Relaxed structures: Ag2ZnSnS4

In Ag2ZnSnS4, one Ag atom in 8 was replaced by Cd or Pb. All runs used one cell of 32 atoms, in which the atoms and the lattice relaxed.

Cd substituting for Ag in Ag2ZnSnS4 (I-42m), 1 in 8, relaxed in r2SCAN:
{"group": "I-4", "cell": {"a": 7.85, "c": 24.13}, "sites": [["Ag", "2b", 0, 0, 0.5], ["Ag", "2c", 0, 0.5, 0.25], ["Ag", "2d", 0, 0.5, 0.75], ["Ag", "4e", 0, 0, 0.2515], ["Ag", "4f", 0, 0.5, 0.5008], ["Cd", "2a", 0, 0, 0], ["S", "8g", 0.0079, 0.7488, 0.067], ["S", "8g", 0.0083, 0.2523, 0.318], ["S", "8g", 0.0089, 0.7504, 0.567], ["S", "8g", 0.0089, 0.2484, 0.8169], ["Sn", "8g", 0.2456, 0.2514, 0.6258], ["Zn", "8g", 0.2465, 0.7488, 0.6254]]}

Cd substituting for Ag in Ag2ZnSnS4 (I-42m), 1 in 8, relaxed in PBEsol:
{"group": "I-4", "cell": {"a": 7.835, "c": 23.526}, "sites": [["Ag", "2b", 0, 0, 0.5], ["Ag", "2c", 0, 0.5, 0.25], ["Ag", "2d", 0, 0.5, 0.75], ["Ag", "4e", 0, 0, 0.2515], ["Ag", "4f", 0, 0.5, 0.5011], ["Cd", "2a", 0, 0, 0], ["S", "8g", 0.0091, 0.7468, 0.0662], ["S", "8g", 0.0098, 0.2521, 0.3162], ["S", "8g", 0.0105, 0.2485, 0.8152], ["S", "8g", 0.0108, 0.7507, 0.5656], ["Sn", "8g", 0.2448, 0.2513, 0.6261], ["Zn", "8g", 0.2468, 0.7489, 0.6257]]}

Pb substituting for Ag in Ag2ZnSnS4 (I-42m), 1 in 8, relaxed in r2SCAN:
{"group": "I-4", "cell": {"a": 7.839, "c": 24.698}, "sites": [["Ag", "2b", 0, 0, 0.5], ["Ag", "2c", 0, 0.5, 0.25], ["Ag", "2d", 0, 0.5, 0.75], ["Ag", "4e", 0, 0, 0.2466], ["Ag", "4f", 0, 0.5, 0.5024], ["Pb", "2a", 0, 0, 0], ["S", "8g", 0.0062, 0.7283, 0.074], ["S", "8g", 0.0063, 0.2528, 0.8175], ["S", "8g", 0.0092, 0.7522, 0.5682], ["S", "8g", 0.0114, 0.2451, 0.3144], ["Sn", "8g", 0.2415, 0.2437, 0.6286], ["Zn", "8g", 0.2437, 0.751, 0.6278]]}

Pb substituting for Ag in Ag2ZnSnS4 (I-42m), 1 in 8, relaxed in PBEsol:
{"group": "I-4", "cell": {"a": 7.825, "c": 24.066}, "sites": [["Ag", "2b", 0, 0, 0.5], ["Ag", "2c", 0, 0.5, 0.25], ["Ag", "2d", 0, 0.5, 0.75], ["Ag", "4e", 0, 0, 0.2461], ["Ag", "4f", 0, 0.5, 0.5033], ["Pb", "2a", 0, 0, 0], ["S", "8g", 0.008, 0.7246, 0.0732], ["S", "8g", 0.0083, 0.2531, 0.8161], ["S", "8g", 0.011, 0.7532, 0.5667], ["S", "8g", 0.0125, 0.2449, 0.3124], ["Sn", "8g", 0.2412, 0.2437, 0.6287], ["Zn", "8g", 0.2434, 0.7519, 0.628]]}
